Relaxed structures: In3PAs2

In In3PAs2, one P atom in 4 was replaced by S, Ge or Se. All runs used one cell of 24 atoms, in which the atoms and the lattice relaxed.

S substituting for P in In3PAs2 (Pmm2), 1 in 4, relaxed in r2SCAN:
24
Lattice="-4.2821 -0.0023 -6.0492 4.2821 -0.0023 -6.0492 0 -12.9436 -0.0049" pbc="T T T"
S 0 -8.598 -12.078
In 0 -10.798 -10.601
In 0 -6.402 -10.592
In 0 -2.23 -10.64
As -2.151 -6.471 -9.06
As 2.151 -6.471 -9.06
As -2.129 -2.198 -9.082
As 2.129 -2.198 -9.082
In -2.134 -0.019 -7.596
In 2.134 -0.019 -7.596
In -2.078 -8.618 -7.537
In 2.078 -8.618 -7.537
In -2.135 -4.315 -7.506
In 2.135 -4.315 -7.506
P 0 -8.601 -6.015
P 0 -4.337 -6.049
As 0 -0.012 -6.044
In 0 -10.747 -4.581
In 0 -6.451 -4.581
In 0 -2.226 -4.559
As -2.134 -10.752 -3.022
As 2.134 -10.752 -3.022
P 0 -4.337 -0.018
As 0 -0.012 -0.016

S substituting for P in In3PAs2 (Pmm2), 1 in 4, relaxed in PBEsol:
24
Lattice="-4.2626 -0.0023 -6.0211 4.2626 -0.0023 -6.0211 0 -12.8951 -0.005" pbc="T T T"
S 0 -8.565 -12.024
In 0 -10.749 -10.552
In 0 -2.225 -10.592
In 0 -6.383 -10.543
As -2.119 -2.191 -9.039
As 2.119 -2.191 -9.039
In -2.123 -0.019 -7.561
In 2.123 -0.019 -7.561
In -2.069 -8.585 -7.501
In 2.069 -8.585 -7.501
In -2.125 -4.299 -7.469
In 2.125 -4.299 -7.469
P 0 -8.567 -5.985
P 0 -4.321 -6.022
As 0 -0.014 -6.014
In 0 -10.704 -4.564
In 0 -6.426 -4.563
In 0 -2.221 -4.538
As -2.122 -10.712 -3.007
As 2.122 -10.712 -3.007
As -2.12 -6.443 -2.997
As 2.12 -6.443 -2.997
P 0 -4.325 -0.017
As 0 -0.01 -0.014

Ge substituting for P in In3PAs2 (Pmm2), 1 in 4, relaxed in r2SCAN:
24
Lattice="-4.2924 0.0016 -6.0186 4.2924 0.0016 -6.0186 0 -12.9163 0.0034" pbc="T T T"
As 0 -0.037 -12.025
In 0 -10.733 -10.599
In 0 -6.411 -10.605
In 0 -2.214 -10.547
As -2.133 -10.742 -9.024
As 2.133 -10.742 -9.024
As -2.131 -6.442 -9.021
As 2.131 -6.442 -9.021
As -2.148 -2.187 -9.021
As 2.148 -2.187 -9.021
In -2.111 -8.593 -7.481
In 2.111 -8.593 -7.481
In -2.146 -4.318 -7.457
In 2.146 -4.318 -7.457
In -2.147 -0.001 -7.544
In 2.147 -0.001 -7.544
P 0 -8.581 -6.01
P 0 -4.335 -6.011
As 0 0.003 -6.006
In 0 -10.692 -4.53
In 0 -6.46 -4.532
In 0 -2.218 -4.543
Ge 0 -8.581 -0.002
P 0 -4.29 0.002

Ge substituting for P in In3PAs2 (Pmm2), 1 in 4, relaxed in PBEsol:
24
Lattice="-4.2726 0.0021 -5.9915 4.2726 0.0021 -5.9915 0 -12.8685 0.0046" pbc="T T T"
As 0 -0.036 -11.968
In 0 -10.69 -10.553
In 0 -6.383 -10.559
In 0 -2.208 -10.501
As -2.121 -10.701 -8.982
As 2.121 -10.701 -8.982
As -2.118 -6.418 -8.981
As 2.118 -6.418 -8.981
As -2.138 -2.18 -8.978
As 2.138 -2.18 -8.978
In -2.137 0.001 -7.511
In 2.137 0.001 -7.511
In -2.1 -8.56 -7.446
In 2.1 -8.56 -7.446
In -2.137 -4.303 -7.421
In 2.137 -4.303 -7.421
As 0 -12.864 -5.971
P 0 -8.547 -5.982
P 0 -4.321 -5.984
In 0 -10.648 -4.508
In 0 -6.436 -4.511
In 0 -2.213 -4.525
Ge 0 -8.547 -0.004
P 0 -4.274 0.001

Se substituting for P in In3PAs2 (Pmm2), 1 in 4, relaxed in r2SCAN:
24
Lattice="-4.2906 -0.0028 -6.0715 4.2906 -0.0028 -6.0715 0 -13.0006 -0.006" pbc="T T T"
Se 0 -8.639 -12.123
In 0 -2.239 -10.662
In 0 -10.929 -10.607
In 0 -6.352 -10.598
As -2.137 -2.209 -9.109
As 2.137 -2.209 -9.109
In -2.027 -8.656 -7.621
In 2.027 -8.656 -7.621
In -2.138 -0.029 -7.616
In 2.138 -0.029 -7.616
In -2.14 -4.326 -7.526
In 2.14 -4.326 -7.526
P 0 -4.351 -6.069
As 0 -0.018 -6.063
P 0 -8.639 -6.039
In 0 -10.799 -4.613
In 0 -6.474 -4.611
In 0 -2.236 -4.572
As -2.13 -10.822 -3.034
As 2.13 -10.822 -3.034
As -2.129 -6.474 -3.023
As 2.129 -6.474 -3.023
P 0 -4.326 -0.016
As 0 -0.042 -0.017

Se substituting for P in In3PAs2 (Pmm2), 1 in 4, relaxed in PBEsol:
24
Lattice="-4.2716 -0.0026 -6.0435 4.2716 -0.0026 -6.0435 0 -12.9498 -0.0055" pbc="T T T"
Se 0 -8.604 -12.069
In 0 -10.881 -10.554
In 0 -2.233 -10.612
In 0 -6.33 -10.545
As -2.13 -2.201 -9.067
As 2.13 -2.201 -9.067
In -2.015 -8.621 -7.584
In 2.015 -8.621 -7.584
In -2.125 -0.028 -7.583
In 2.125 -0.028 -7.583
In -2.128 -4.309 -7.489
In 2.128 -4.309 -7.489
P 0 -8.602 -6.007
P 0 -4.333 -6.041
As 0 -0.02 -6.032
In 0 -10.754 -4.598
In 0 -6.447 -4.596
In 0 -2.231 -4.555
As -2.115 -10.78 -3.019
As 2.115 -10.78 -3.019
As -2.114 -6.447 -3.008
As 2.114 -6.447 -3.008
P 0 -4.313 -0.018
As 0 -0.041 -0.018
